Relaxed structures: ScV2B6

One point defect at a time was put into ScV2B6: V vacancy; Sc-on-V antisite; B interstitial. The perfect cell has 27 atoms. Its lattice was held, and the atoms relaxed.

ScV2B6 (P6/mmm), relaxed in PBEsol:
{"group": "P6/mmm", "cell": {"a": 5.226, "c": 3.142}, "sites": [["B", "6k", 0, 0.3377, 0.5], ["Sc", "1a", 0, 0, 0], ["V", "2c", "1/3", "2/3", 0]]}

A neutral V vacancy in ScV2B6 (P6/mmm), 27-atom cell, relaxed in r2SCAN:
{"group": "R32", "cell": {"a": 9.074, "c": 9.543}, "sites": [["B", "18f", 0.1061, 0.8854, 0.8319], ["B", "18f", 0.1076, 0.8865, 0.169], ["B", "18f", 0.1085, 0.8872, 0.4989], ["Sc", "9d", 0, 0.3313, 0], ["V", "6c", 0, 0, 0.3343], ["V", "9d", 0, 0.6669, 0]]}

A neutral V vacancy in ScV2B6 (P6/mmm), 27-atom cell, relaxed in PBEsol:
{"group": "R32", "cell": {"a": 9.052, "c": 9.427}, "sites": [["B", "18f", 0.1065, 0.8857, 0.8323], ["B", "18f", 0.1077, 0.8867, 0.1686], ["B", "18f", 0.1086, 0.8873, 0.4991], ["Sc", "9d", 0, 0.332, 0], ["V", "6c", 0, 0, 0.3337], ["V", "9d", 0, 0.6668, 0]]}

A neutral Sc-on-V antisite in ScV2B6 (P6/mmm), 27-atom cell, relaxed in r2SCAN:
{"group": "R32", "cell": {"a": 9.074, "c": 9.543}, "sites": [["B", "18f", 0.108, 0.8878, 0.4992], ["B", "18f", 0.1085, 0.8858, 0.8303], ["B", "18f", 0.1085, 0.8855, 0.1701], ["Sc", "3a", 0, 0, 0], ["Sc", "9d", 0, 0.3332, 0], ["V", "6c", 0, 0, 0.3366], ["V", "9d", 0, 0.6665, 0]]}

A neutral Sc-on-V antisite in ScV2B6 (P6/mmm), 27-atom cell, relaxed in PBEsol:
{"group": "R32", "cell": {"a": 9.052, "c": 9.427}, "sites": [["B", "18f", 0.1082, 0.8879, 0.4992], ["B", "18f", 0.1086, 0.8856, 0.1702], ["B", "18f", 0.1086, 0.886, 0.8303], ["Sc", "3a", 0, 0, 0], ["Sc", "9d", 0, 0.333, 0], ["V", "6c", 0, 0, 0.3361], ["V", "9d", 0, 0.6669, 0]]}

A neutral B interstitial in ScV2B6 (P6/mmm), 27-atom cell, relaxed in r2SCAN:
{"group": "C2/m", "cell": {"a": 8.241, "b": 9.074, "c": 6.129, "beta": 98.21}, "sites": [["B", "2d", 0, 0.5, 0.5], ["B", "4i", 0.0573, 0, 0.8946], ["B", "4i", 0.113, 0.5, 0.7768], ["B", "4i", 0.2166, 0.5, 0.5555], ["B", "8j", 0.0589, 0.327, 0.8912], ["B", "8j", 0.1152, 0.1657, 0.7846], ["B", "8j", 0.2257, 0.1686, 0.5563], ["Sc", "2c", 0, 0, 0.5], ["Sc", "4i", 0.1618, 0.5, 0.1668], ["V", "4h", 0, 0.2949, 0.5], ["V", "8j", 0.1652, 0.1654, 0.1667]]}

A neutral B interstitial in ScV2B6 (P6/mmm), 27-atom cell, relaxed in PBEsol:
{"group": "C2/m", "cell": {"a": 8.174, "b": 9.052, "c": 6.098, "beta": 98.73}, "sites": [["B", "2d", 0, 0.5, 0.5], ["B", "4i", 0.0576, 0, 0.8948], ["B", "4i", 0.1136, 0.5, 0.7774], ["B", "4i", 0.2173, 0.5, 0.5563], ["B", "8j", 0.059, 0.3271, 0.8912], ["B", "8j", 0.1156, 0.1655, 0.7847], ["B", "8j", 0.226, 0.1685, 0.5565], ["Sc", "2c", 0, 0, 0.5], ["Sc", "4i", 0.1615, 0.5, 0.1671], ["V", "4h", 0, 0.2951, 0.5], ["V", "8j", 0.1651, 0.1654, 0.167]]}
